Relaxed structures: In2GaSe3

In a sheet of In2GaSe3, a fraction x of the Ga atoms was replaced by Al. Every composition used one cell of 12 atoms with 2 of these sites, and the atoms and the in-plane lattice relaxed.

A sheet of In2GaSe3, relaxed in PBEsol (VASP):
12
Lattice="10.3539 0.0003 0 -0.735 3.8312 0 0 0 18.3634" pbc="T T F"
Se 2.102 0.403 6.507
Se 5.211 2.986 6.56
Se 8.952 1.717 6.696
Ga 0.042 0.008 7.772
In 2.926 2.547 7.793
In 6.654 1.276 7.956
In 0.01 0.002 10.387
Ga 6.679 1.281 10.568
In 2.968 2.555 10.552
Se 8.809 1.69 11.691
Se 5.299 3.003 11.716
Se 2.179 0.418 11.857

A sheet of In4AlGaSe6, relaxed in PBEsol (VASP):
12
Lattice="10.3356 -0.0011 0 -0.7342 3.827 0 0 0 18.4105" pbc="T T F"
Se 2.125 0.408 6.514
Se 5.197 2.981 6.612
Se 8.921 1.711 6.689
Al 0.047 0.009 7.685
In 2.912 2.543 7.857
In 6.633 1.272 8.018
In 0 0 10.357
Ga 6.694 1.284 10.63
In 2.949 2.55 10.619
Se 8.82 1.692 11.727
Se 5.292 2.999 11.755
Se 2.148 0.412 11.896

A sheet of In2AlSe3, relaxed in PBEsol (VASP):
12
Lattice="10.3242 -0.0006 0 -0.7332 3.8219 0 0 0 18.4356" pbc="T T F"
Se 2.118 0.406 6.513
Se 5.221 2.983 6.612
Se 8.894 1.706 6.696
Al 0.035 0.007 7.674
In 2.939 2.545 7.821
In 6.615 1.269 8.078
In 9.583 3.82 10.35
In 2.934 2.544 10.583
Al 6.691 1.284 10.749
Se 8.826 1.693 11.762
Se 5.265 2.991 11.795
Se 2.149 0.412 11.88
